Relaxed structures from a DFT study of Ti on Al's site in AlF3 (R-3c)

They can include metastable forms and reference structures, such as a clean host or a free molecule. Learned potentials proposed many of the starting structures, and made any amorphous part.

A periodic cell (Al15F48Ti, charge +1), relaxed in r2SCAN:
64
Lattice="-4.884 -8.4593 0 -9.768 0 0 -4.884 -2.8198 -8.323" pbc="T T T"
F -14.244 -9.877 -7.28
F -16.081 -8.101 -7.279
F -11.17 -8.142 -7.311
F -13.623 -7.402 -7.28
F -8.758 -7.371 -7.266
F -11.771 -5.653 -7.258
F -6.899 -5.604 -7.311
F -8.774 -3.897 -7.257
F -11.226 -3.171 -7.304
F -9.264 -9.837 -7.246
F -13.65 -3.974 -7.247
F -6.385 -3.105 -7.249
Al -14.65 -8.46 -6.242
Al -9.777 -8.392 -6.196
Al -12.143 -4.253 -6.195
Al -7.377 -4.274 -6.195
F -15.675 -9.516 -5.204
F -10.774 -9.533 -5.223
F -13.221 -8.818 -5.204
F -8.353 -8.767 -5.168
F -15.054 -7.043 -5.203
F -10.262 -7.016 -5.195
F -8.323 -5.384 -5.194
F -13.185 -5.301 -5.175
F -5.886 -4.57 -5.232
F -10.71 -4.521 -5.193
F -7.761 -2.853 -5.168
F -12.633 -2.814 -5.231
Al -14.65 -5.64 -4.163
Al -9.766 -5.64 -4.163
Al -12.208 -1.41 -4.163
Al -7.324 -1.41 -4.163
F -11.771 -8.427 -3.157
F -6.347 -5.978 -3.15
F -11.178 -2.512 -3.156
F -6.899 -8.465 -3.095
F -8.823 -6.759 -3.132
F -13.646 -6.709 -3.093
F -11.209 -5.896 -3.131
F -9.269 -4.264 -3.131
F -4.478 -4.236 -3.123
F -6.311 -2.461 -3.122
F -3.856 -1.764 -3.121
F -8.758 -1.746 -3.101
Al -12.155 -7.006 -2.13
Al -7.388 -7.026 -2.131
Al -9.754 -2.888 -2.13
Al -4.882 -2.82 -2.083
F -13.147 -8.173 -1.076
F -10.757 -7.383 -1.068
F -5.881 -7.305 -1.079
F -7.76 -5.626 -1.068
F -10.774 -3.908 -1.06
F -10.267 -1.442 -1.079
F -8.305 -8.109 -1.022
F -12.634 -5.675 -1.014
F -5.908 -3.877 -1.046
F -3.451 -3.179 -1.046
F -8.361 -3.136 -1.015
F -5.286 -1.402 -1.045
Ti -14.65 -8.458 -0.001
Al -12.208 -4.23 -0.001
Al -7.324 -4.23 -0.001
Al -4.882 0 -0.001

A periodic cell (Al15F48Ti, charge -1, atomic moments summing to 1.8 μB), relaxed in r2SCAN:
64
Lattice="-4.884 -8.4593 0 -9.768 0 0 -4.884 -2.8198 -8.323" pbc="T T T"
F -14.238 -9.888 -7.269
F -16.075 -8.111 -7.272
F -11.169 -8.145 -7.312
F -13.62 -7.408 -7.276
F -6.89 -5.621 -7.311
F -11.215 -3.178 -7.307
F -9.088 -9.725 -7.156
F -8.742 -7.298 -7.249
F -11.7 -5.704 -7.247
F -13.628 -4.188 -7.152
F -8.84 -3.944 -7.25
F -6.566 -3.031 -7.161
Al -14.643 -8.467 -6.248
Al -9.737 -8.434 -6.224
Al -12.185 -4.273 -6.224
Al -7.356 -4.235 -6.226
F -10.774 -9.551 -5.227
F -15.668 -9.515 -5.214
F -13.221 -8.829 -5.215
F -15.039 -7.053 -5.217
F -10.227 -7.038 -5.202
F -8.32 -5.359 -5.204
F -5.866 -4.575 -5.232
F -10.729 -4.547 -5.203
F -12.632 -2.811 -5.234
F -8.337 -8.716 -5.088
F -13.125 -5.344 -5.085
F -7.811 -2.883 -5.088
Al -14.643 -5.648 -4.165
Al -9.76 -5.647 -4.165
Al -12.201 -1.418 -4.165
Al -7.317 -1.418 -4.166
F -11.708 -8.413 -3.241
F -6.392 -5.952 -3.244
F -11.181 -2.58 -3.244
F -6.886 -8.485 -3.097
F -13.652 -6.72 -3.097
F -8.79 -6.748 -3.128
F -11.199 -5.935 -3.127
F -9.292 -4.257 -3.128
F -4.479 -4.243 -3.113
F -6.297 -2.465 -3.117
F -3.849 -1.781 -3.117
F -8.745 -1.744 -3.104
Al -12.162 -7.059 -2.105
Al -7.334 -7.022 -2.107
Al -9.783 -2.86 -2.106
Al -4.875 -2.828 -2.082
F -12.952 -8.263 -1.169
F -5.891 -7.106 -1.178
F -10.432 -1.569 -1.176
F -10.68 -7.351 -1.08
F -7.818 -5.59 -1.085
F -10.776 -3.999 -1.082
F -5.898 -3.887 -1.056
F -3.444 -3.185 -1.058
F -5.282 -1.407 -1.062
F -8.306 -8.117 -1.024
F -12.629 -5.674 -1.019
F -8.35 -3.148 -1.019
Al -12.201 -4.237 -0.004
Al -7.318 -4.237 -0.004
Ti -9.762 -0.009 -0.004
Al -4.875 -0.008 -0.004

A periodic cell (Al15F48Ti, atomic moments summing to 0.9 μB), relaxed in r2SCAN:
64
Lattice="-4.884 -8.4593 0 -9.768 0 0 -4.884 -2.8198 -8.323" pbc="T T T"
F -14.236 -9.882 -7.281
F -16.08 -8.111 -7.281
F -11.172 -8.143 -7.315
F -13.625 -7.406 -7.283
F -8.753 -7.346 -7.267
F -11.754 -5.67 -7.258
F -6.899 -5.617 -7.312
F -8.811 -3.919 -7.257
F -11.218 -3.168 -7.303
F -9.192 -9.794 -7.196
F -13.634 -4.017 -7.188
F -6.475 -3.079 -7.2
Al -14.649 -8.465 -6.249
Al -9.758 -8.423 -6.215
Al -12.167 -4.256 -6.211
Al -7.366 -4.249 -6.218
F -15.673 -9.52 -5.214
F -10.778 -9.542 -5.225
F -13.223 -8.823 -5.214
F -15.051 -7.05 -5.213
F -10.239 -7.03 -5.204
F -8.324 -5.364 -5.2
F -5.881 -4.576 -5.23
F -10.727 -4.538 -5.201
F -12.63 -2.814 -5.223
F -8.345 -8.748 -5.139
F -13.168 -5.321 -5.148
F -7.789 -2.865 -5.131
Al -14.649 -5.644 -4.167
Al -9.765 -5.643 -4.167
Al -12.207 -1.414 -4.167
Al -7.324 -1.413 -4.166
F -11.74 -8.422 -3.202
F -6.363 -5.967 -3.185
F -11.185 -2.54 -3.194
F -6.901 -8.474 -3.111
F -13.649 -6.711 -3.104
F -8.803 -6.749 -3.132
F -11.206 -5.924 -3.133
F -9.291 -4.257 -3.129
F -4.48 -4.238 -3.122
F -6.307 -2.465 -3.121
F -3.858 -1.769 -3.122
F -8.753 -1.744 -3.108
Al -12.165 -7.039 -2.115
Al -7.363 -7.032 -2.123
Al -9.772 -2.864 -2.118
Al -4.881 -2.822 -2.085
F -13.055 -8.209 -1.133
F -10.719 -7.368 -1.077
F -5.896 -7.272 -1.146
F -7.774 -5.618 -1.075
F -10.776 -3.943 -1.069
F -5.904 -3.883 -1.051
F -3.45 -3.178 -1.054
F -10.339 -1.494 -1.137
F -5.294 -1.406 -1.054
F -8.312 -8.119 -1.031
F -12.631 -5.67 -1.023
F -8.358 -3.144 -1.02
Al -12.206 -4.234 -0.006
Al -7.323 -4.233 -0.006
Ti -9.763 -0.004 -0.007
Al -4.881 -0.005 -0.006

A periodic cell (Al15F48Ti, charge +1), relaxed in HSE06:
64
Lattice="-4.884 -8.4593 0 -9.768 0 0 -4.884 -2.8198 -8.323" pbc="T T T"
F -14.264 -9.878 -7.28
F -9.286 -9.849 -7.255
F -16.072 -8.085 -7.279
F -11.164 -8.133 -7.312
F -13.616 -7.415 -7.281
F -8.746 -7.384 -7.258
F -11.787 -5.652 -7.257
F -6.91 -5.603 -7.313
F -13.651 -3.952 -7.256
F -8.766 -3.883 -7.256
F -11.227 -3.185 -7.314
F -6.362 -3.12 -7.257
Al -14.65 -8.459 -6.242
Al -9.778 -8.394 -6.197
Al -12.145 -4.252 -6.197
Al -7.374 -4.273 -6.196
F -15.682 -9.502 -5.202
F -10.787 -9.525 -5.233
F -13.229 -8.834 -5.204
F -8.362 -8.782 -5.171
F -15.035 -7.043 -5.203
F -10.251 -7.017 -5.196
F -8.329 -5.37 -5.194
F -13.188 -5.283 -5.169
F -5.889 -4.581 -5.235
F -10.717 -4.53 -5.195
F -7.744 -2.852 -5.171
F -12.62 -2.811 -5.235
Al -14.65 -5.64 -4.163
Al -9.766 -5.64 -4.163
Al -12.208 -1.41 -4.163
Al -7.324 -1.41 -4.163
F -11.787 -8.427 -3.155
F -6.343 -5.996 -3.157
F -11.17 -2.497 -3.155
F -6.911 -8.468 -3.091
F -13.643 -6.698 -3.091
F -8.815 -6.749 -3.131
F -11.203 -5.91 -3.131
F -9.281 -4.262 -3.13
F -4.497 -4.236 -3.123
F -6.302 -2.445 -3.121
F -8.745 -1.754 -3.092
F -3.849 -1.777 -3.123
Al -12.158 -7.006 -2.129
Al -7.386 -7.027 -2.129
Al -9.754 -2.885 -2.129
Al -4.882 -2.82 -2.083
F -13.17 -8.159 -1.069
F -10.766 -7.396 -1.069
F -5.881 -7.327 -1.07
F -7.745 -5.627 -1.069
F -10.786 -3.895 -1.067
F -10.246 -1.431 -1.071
F -8.304 -8.095 -1.011
F -12.621 -5.676 -1.013
F -5.915 -3.864 -1.044
F -3.459 -3.194 -1.046
F -8.368 -3.146 -1.013
F -5.268 -1.401 -1.045
Al -12.208 -4.23 -0.001
Al -7.324 -4.23 -0.001
Ti -9.766 0 -0.001
Al -4.882 0 -0.001

A periodic cell (Al15F48Ti, net moment 1 μB), relaxed in HSE06:
64
Lattice="-4.884 -8.4593 0 -9.768 0 0 -4.884 -2.8198 -8.323" pbc="T T T"
F -14.253 -9.882 -7.28
F -16.072 -8.097 -7.28
F -11.166 -8.134 -7.317
F -13.619 -7.417 -7.283
F -8.742 -7.356 -7.259
F -11.766 -5.671 -7.258
F -6.91 -5.617 -7.314
F -8.805 -3.907 -7.255
F -11.22 -3.181 -7.314
F -9.218 -9.803 -7.206
F -13.631 -4.001 -7.197
F -6.454 -3.097 -7.205
Al -14.649 -8.465 -6.248
Al -9.758 -8.428 -6.219
Al -12.171 -4.255 -6.215
Al -7.362 -4.247 -6.22
F -15.679 -9.506 -5.212
F -10.79 -9.537 -5.235
F -13.231 -8.836 -5.213
F -15.034 -7.05 -5.212
F -10.225 -7.033 -5.206
F -8.33 -5.349 -5.201
F -5.884 -4.589 -5.232
F -10.735 -4.548 -5.203
F -12.618 -2.811 -5.228
F -8.353 -8.76 -5.14
F -13.171 -5.305 -5.142
F -7.776 -2.865 -5.133
Al -14.649 -5.644 -4.167
Al -9.765 -5.644 -4.167
Al -12.207 -1.414 -4.167
Al -7.323 -1.414 -4.167
F -11.754 -8.423 -3.201
F -6.36 -5.983 -3.192
F -11.178 -2.528 -3.195
F -6.912 -8.477 -3.106
F -13.646 -6.699 -3.102
F -8.795 -6.739 -3.131
F -11.2 -5.939 -3.133
F -9.305 -4.254 -3.128
F -4.496 -4.237 -3.122
F -6.299 -2.452 -3.121
F -8.74 -1.751 -3.099
F -3.852 -1.782 -3.123
Al -12.169 -7.041 -2.114
Al -7.359 -7.033 -2.119
Al -9.772 -2.859 -2.115
Al -4.881 -2.823 -2.086
F -13.076 -8.191 -1.129
F -10.725 -7.38 -1.079
F -5.899 -7.288 -1.137
F -7.764 -5.617 -1.076
F -10.788 -3.931 -1.075
F -5.911 -3.871 -1.051
F -3.458 -3.191 -1.054
F -10.312 -1.485 -1.128
F -5.276 -1.406 -1.054
F -8.31 -8.107 -1.02
F -12.62 -5.671 -1.021
F -8.364 -3.154 -1.017
Al -12.207 -4.234 -0.005
Al -7.323 -4.234 -0.005
Ti -9.764 -0.004 -0.006
Al -4.881 -0.004 -0.006

A periodic cell (Al15F48Ti, charge -1, net moment 2 μB), relaxed in HSE06:
64
Lattice="-4.884 -8.4593 0 -9.768 0 0 -4.884 -2.8198 -8.323" pbc="T T T"
F -14.25 -9.888 -7.269
F -16.07 -8.1 -7.271
F -11.163 -8.139 -7.318
F -13.613 -7.418 -7.273
F -6.9 -5.619 -7.317
F -11.216 -3.188 -7.32
F -9.118 -9.736 -7.162
F -8.735 -7.307 -7.247
F -11.71 -5.706 -7.245
F -13.622 -4.159 -7.16
F -8.836 -3.932 -7.247
F -6.541 -3.048 -7.164
Al -14.643 -8.467 -6.249
Al -9.737 -8.439 -6.229
Al -12.188 -4.271 -6.229
Al -7.353 -4.233 -6.229
F -15.675 -9.501 -5.212
F -10.787 -9.547 -5.237
F -13.229 -8.844 -5.215
F -15.021 -7.054 -5.216
F -10.216 -7.039 -5.205
F -8.324 -5.346 -5.203
F -10.736 -4.555 -5.205
F -5.868 -4.588 -5.238
F -12.62 -2.805 -5.239
F -8.346 -8.727 -5.086
F -13.132 -5.329 -5.083
F -7.798 -2.883 -5.087
Al -14.643 -5.647 -4.165
Al -9.759 -5.647 -4.165
Al -12.201 -1.418 -4.165
Al -7.317 -1.418 -4.165
F -11.721 -8.412 -3.244
F -6.387 -5.966 -3.247
F -11.172 -2.569 -3.245
F -6.898 -8.489 -3.092
F -13.651 -6.707 -3.092
F -8.782 -6.74 -3.126
F -11.194 -5.948 -3.127
F -9.303 -4.255 -3.126
F -4.497 -4.242 -3.114
F -6.289 -2.451 -3.116
F -3.843 -1.794 -3.118
F -8.731 -1.748 -3.093
Al -12.166 -7.062 -2.102
Al -7.331 -7.024 -2.102
Al -9.781 -2.856 -2.102
Al -4.875 -2.827 -2.082
F -12.977 -8.246 -1.167
F -5.897 -7.136 -1.17
F -10.401 -1.559 -1.169
F -10.683 -7.363 -1.084
F -7.809 -5.588 -1.086
F -10.783 -3.988 -1.084
F -5.906 -3.877 -1.058
F -3.449 -3.195 -1.06
F -5.269 -1.407 -1.062
F -8.303 -8.107 -1.011
F -12.618 -5.677 -1.014
F -8.355 -3.156 -1.013
Al -12.201 -4.237 -0.004
Al -7.317 -4.237 -0.004
Ti -9.76 -0.009 -0.004
Al -4.875 -0.008 -0.004

A periodic cell (Al15F48Ti, charge +1), relaxed in DD-RSH-CAM:
64
Lattice="-4.884 -8.4593 0 -9.768 0 0 -4.884 -2.8198 -8.323" pbc="T T T"
F -14.4 -9.876 -7.283
F -9.408 -9.846 -7.254
F -16.003 -7.969 -7.281
F -11.101 -8.027 -7.316
F -13.551 -7.533 -7.284
F -7.034 -5.602 -7.316
F -13.587 -3.848 -7.255
F -11.167 -3.293 -7.319
F -6.303 -3.229 -7.256
F -8.677 -7.489 -7.248
F -11.912 -5.659 -7.247
F -8.71 -3.771 -7.246
Al -14.65 -8.459 -6.243
Al -9.774 -8.396 -6.197
Al -12.148 -4.254 -6.197
Al -7.375 -4.269 -6.197
F -15.749 -9.384 -5.201
F -10.855 -9.422 -5.24
F -13.298 -8.951 -5.204
F -8.426 -8.888 -5.165
F -14.899 -7.044 -5.202
F -10.127 -7.021 -5.193
F -8.387 -5.26 -5.19
F -13.248 -5.173 -5.163
F -5.945 -4.692 -5.241
F -10.782 -4.634 -5.192
F -7.619 -2.855 -5.166
F -12.497 -2.804 -5.241
Al -14.65 -5.64 -4.163
Al -9.766 -5.64 -4.163
Al -12.208 -1.41 -4.163
Al -7.324 -1.41 -4.163
F -11.913 -8.424 -3.16
F -6.284 -6.107 -3.163
F -11.105 -2.391 -3.16
F -7.035 -8.475 -3.084
F -13.586 -6.587 -3.084
F -8.75 -6.645 -3.134
F -11.145 -6.019 -3.135
F -9.405 -4.258 -3.132
F -4.633 -4.236 -3.123
F -6.234 -2.328 -3.121
F -8.677 -1.858 -3.085
F -3.782 -1.895 -3.124
Al -12.157 -7.01 -2.128
Al -7.383 -7.025 -2.128
Al -9.757 -2.884 -2.128
Al -4.882 -2.82 -2.083
F -13.228 -8.05 -1.069
F -10.822 -7.508 -1.079
F -5.944 -7.431 -1.071
F -7.62 -5.62 -1.079
F -10.855 -3.79 -1.077
F -10.123 -1.433 -1.072
F -8.364 -7.986 -1.007
F -12.497 -5.677 -1.01
F -5.981 -3.746 -1.041
F -8.431 -3.252 -1.01
F -3.528 -3.31 -1.044
F -5.132 -1.403 -1.042
Al -12.208 -4.23 -0.001
Al -7.324 -4.23 -0.001
Ti -9.766 0 -0.001
Al -4.882 0 -0.001

A periodic cell (Al15F48Ti, net moment 1 μB), relaxed in DD-RSH-CAM:
64
Lattice="-4.884 -8.4593 0 -9.768 0 0 -4.884 -2.8198 -8.323" pbc="T T T"
F -14.385 -9.879 -7.283
F -16.005 -7.983 -7.282
F -11.107 -8.029 -7.317
F -13.555 -7.531 -7.286
F -7.031 -5.616 -7.316
F -11.164 -3.287 -7.321
F -9.339 -9.806 -7.191
F -8.675 -7.451 -7.246
F -11.887 -5.678 -7.249
F -13.574 -3.897 -7.186
F -8.754 -3.802 -7.244
F -6.389 -3.201 -7.193
Al -14.648 -8.465 -6.249
Al -9.757 -8.425 -6.216
Al -12.172 -4.256 -6.213
Al -7.364 -4.248 -6.216
F -15.744 -9.391 -5.21
F -10.856 -9.431 -5.24
F -13.298 -8.951 -5.212
F -14.901 -7.051 -5.211
F -10.108 -7.034 -5.202
F -8.388 -5.247 -5.197
F -10.796 -4.651 -5.201
F -5.943 -4.699 -5.236
F -12.494 -2.807 -5.231
F -8.414 -8.862 -5.133
F -13.229 -5.199 -5.136
F -7.655 -2.867 -5.128
Al -14.649 -5.643 -4.167
Al -9.765 -5.644 -4.167
Al -12.208 -1.414 -4.167
Al -7.322 -1.415 -4.168
F -11.877 -8.422 -3.205
F -6.301 -6.09 -3.199
F -11.115 -2.424 -3.201
F -7.036 -8.481 -3.103
F -13.588 -6.59 -3.099
F -8.733 -6.637 -3.134
F -11.142 -6.04 -3.138
F -9.421 -4.253 -3.133
F -4.628 -4.236 -3.123
F -6.233 -2.337 -3.12
F -8.673 -1.856 -3.094
F -3.786 -1.896 -3.123
Al -12.165 -7.038 -2.119
Al -7.358 -7.031 -2.121
Al -9.773 -2.863 -2.118
Al -4.881 -2.823 -2.086
F -13.142 -8.086 -1.142
F -10.777 -7.487 -1.09
F -5.956 -7.392 -1.149
F -7.644 -5.609 -1.085
F -10.855 -3.836 -1.087
F -3.524 -3.303 -1.052
F -10.19 -1.482 -1.142
F -5.145 -1.408 -1.051
F -8.366 -8.001 -1.014
F -12.5 -5.672 -1.018
F -5.975 -3.755 -1.047
F -8.423 -3.258 -1.017
Al -12.207 -4.234 -0.006
Al -7.323 -4.235 -0.005
Ti -9.768 -0.004 -0.003
Al -4.881 -0.004 -0.005

A periodic cell (Al15F48Ti, charge -1, net moment 2 μB), relaxed in DD-RSH-CAM:
64
Lattice="-4.884 -8.4593 0 -9.768 0 0 -4.884 -2.8198 -8.323" pbc="T T T"
F -14.383 -9.886 -7.272
F -11.098 -8.052 -7.336
F -16.003 -7.988 -7.274
F -13.549 -7.533 -7.277
F -7.009 -5.606 -7.334
F -11.174 -3.288 -7.339
F -8.669 -7.39 -7.222
F -11.814 -5.723 -7.22
F -8.799 -3.834 -7.22
F -9.214 -9.742 -7.134
F -13.579 -4.073 -7.134
F -6.488 -3.128 -7.137
Al -14.643 -8.467 -6.248
Al -9.742 -8.432 -6.217
Al -12.181 -4.271 -6.218
Al -7.357 -4.239 -6.218
F -15.743 -9.384 -5.214
F -10.856 -9.449 -5.245
F -13.297 -8.961 -5.216
F -14.886 -7.053 -5.218
F -10.128 -7.034 -5.201
F -8.371 -5.272 -5.199
F -5.919 -4.696 -5.245
F -10.775 -4.632 -5.201
F -12.5 -2.795 -5.248
F -8.41 -8.815 -5.068
F -13.176 -5.228 -5.063
F -7.69 -2.895 -5.068
Al -14.643 -5.647 -4.166
Al -9.759 -5.647 -4.165
Al -12.201 -1.418 -4.165
Al -7.317 -1.418 -4.166
F -11.829 -8.4 -3.263
F -6.343 -6.067 -3.266
F -11.108 -2.48 -3.264
F -7.018 -8.499 -3.084
F -8.742 -6.662 -3.13
F -13.6 -6.599 -3.084
F -11.147 -6.022 -3.132
F -9.39 -4.26 -3.13
F -4.633 -4.242 -3.112
F -6.222 -2.334 -3.114
F -3.776 -1.911 -3.117
F -8.663 -1.846 -3.086
Al -12.161 -7.056 -2.114
Al -7.338 -7.024 -2.113
Al -9.778 -2.862 -2.113
Al -4.876 -2.827 -2.083
F -13.031 -8.166 -1.194
F -5.939 -7.221 -1.197
F -10.304 -1.552 -1.196
F -10.72 -7.462 -1.11
F -7.705 -5.571 -1.111
F -10.85 -3.906 -1.109
F -5.97 -3.762 -1.054
F -3.517 -3.308 -1.057
F -5.137 -1.409 -1.058
F -8.345 -8.007 -0.992
F -12.51 -5.689 -0.996
F -8.42 -3.243 -0.996
Al -12.201 -4.237 -0.004
Al -7.318 -4.237 -0.004
Ti -9.762 -0.01 -0.003
Al -4.875 -0.008 -0.004
